Relaxed structures: InSiTe3

In a sheet of InSiTe3, one In atom in 6 was replaced by Ga or Ge. All runs used one cell of 30 atoms, in which the atoms and the in-plane lattice relaxed.

Ga substituting for In in a sheet of InSiTe3, 1 in 6, relaxed in r2SCAN (VASP):
30
Lattice="-10.6297 6.137 0 0 -12.2741 0 0 0 16.848" pbc="T T F"
Te -8.247 -6.125 6.523
Te -1.14 -6.136 6.532
Te -4.746 -4.08 6.523
Te -8.267 -2.07 6.523
Te -1.201 -2.082 6.532
Te -8.289 2.081 6.532
Te -1.288 -10.205 6.596
Te -4.691 -8.287 6.596
Te -4.65 0.081 6.596
Si -3.539 -6.154 7.269
Si -7.074 0.012 7.269
Si -0.017 0.005 7.269
In -0.006 -8.186 8.424
In -7.086 -4.091 8.42
In 0 -4.091 8.428
In -3.543 -2.039 8.424
Ga -3.543 2.046 8.424
In -7.08 4.088 8.424
Si -0.013 -12.262 9.579
Si -3.547 -6.154 9.579
Si -7.07 0.005 9.579
Te -2.395 -8.287 10.252
Te -5.947 -6.136 10.316
Te -9.427 -4.056 10.316
Te -2.341 -4.08 10.325
Te -5.886 -2.082 10.316
Te -9.469 0.012 10.325
Te -2.436 0.081 10.252
Te -5.798 2.069 10.252
Te -9.449 4.067 10.325

Ga substituting for In in a sheet of InSiTe3, 1 in 6, relaxed in PBEsol (GPAW):
30
Lattice="-10.491 6.057 0 0 -12.1139 0 0 0 16.848" pbc="T T F"
Te -1.094 -6.054 6.537
Te -8.109 -6.046 6.525
Te -4.698 -3.999 6.525
Te -8.176 -2.068 6.525
Te -1.199 -2.082 6.537
Te -8.198 2.079 6.537
Te -1.294 -10.052 6.601
Te -4.636 -8.208 6.601
Te -4.562 0.09 6.601
Si -3.492 -6.072 7.267
Si -6.983 0.012 7.267
Si -0.015 0.004 7.267
In -0.007 -8.08 8.424
In -6.994 -4.038 8.417
In 0 -4.038 8.431
In -3.497 -2.011 8.424
Ga -3.497 2.019 8.424
In -6.987 4.034 8.424
Si -0.011 -12.102 9.581
Si -3.502 -6.072 9.581
Si -6.979 0.004 9.581
Te -2.358 -8.208 10.247
Te -2.432 0.09 10.247
Te -5.7 2.062 10.247
Te -5.9 -6.054 10.311
Te -9.287 -3.978 10.311
Te -2.296 -3.999 10.323
Te -5.795 -2.082 10.311
Te -9.376 0.011 10.323
Te -9.309 3.989 10.323

Ge substituting for In in a sheet of InSiTe3, 1 in 6, spin-polarized, relaxed in r2SCAN (VASP):
30
Lattice="-10.6426 6.1445 0 0 -12.289 0 0 0 16.848" pbc="T T F"
Te -8.243 -6.147 6.526
Te -1.145 -6.138 6.534
Te -4.745 -4.065 6.526
Te -8.297 -2.077 6.526
Te -1.196 -2.084 6.534
Te -8.302 2.078 6.534
Te -1.236 -10.22 6.563
Te -4.721 -8.249 6.563
Te -4.685 0.036 6.563
Si -3.544 -6.147 7.269
Si -7.094 0.004 7.269
Si -0.004 -0.001 7.269
In -0.02 -8.204 8.424
In -7.095 -4.096 8.414
In 0 -4.096 8.434
In -3.548 -2.025 8.424
Ge -3.548 2.048 8.424
In -7.075 4.085 8.424
Si -0.001 -12.285 9.579
Si -3.551 -6.147 9.579
Si -7.091 -0.001 9.579
Te -2.374 -8.249 10.285
Te -5.95 -6.138 10.314
Te -9.436 -4.067 10.314
Te -2.35 -4.065 10.322
Te -5.899 -2.084 10.314
Te -9.494 -0.002 10.322
Te -2.41 0.036 10.285
Te -5.859 2.069 10.285
Te -9.441 4.068 10.322

Ge substituting for In in a sheet of InSiTe3, 1 in 6, spin-polarized, relaxed in PBEsol (GPAW):
30
Lattice="-10.498 6.061 0 0 -12.1221 0 0 0 16.848" pbc="T T F"
Te -8.102 -6.068 6.523
Te -1.096 -6.05 6.542
Te -4.691 -3.983 6.523
Te -8.203 -2.071 6.523
Te -1.192 -2.087 6.542
Te -8.21 2.076 6.542
Te -1.244 -10.06 6.567
Te -4.664 -8.169 6.567
Te -4.591 0.046 6.567
Si -3.495 -6.064 7.267
Si -6.999 0.005 7.267
Si -0.005 -0.002 7.267
In -0.024 -8.095 8.424
In -6.999 -4.041 8.4
In 0 -4.041 8.448
In -3.499 -1.993 8.424
Ge -3.499 2.02 8.424
In -6.975 4.027 8.424
Si 0 -12.117 9.581
Si -3.504 -6.064 9.581
Si -6.994 -0.002 9.581
Te -2.335 -8.169 10.282
Te -5.903 -6.05 10.306
Te -9.286 -3.985 10.306
Te -2.308 -3.983 10.325
Te -5.807 -2.087 10.306
Te -9.394 -0.007 10.325
Te -2.408 0.046 10.282
Te -5.755 2.062 10.282
Te -9.294 3.99 10.325
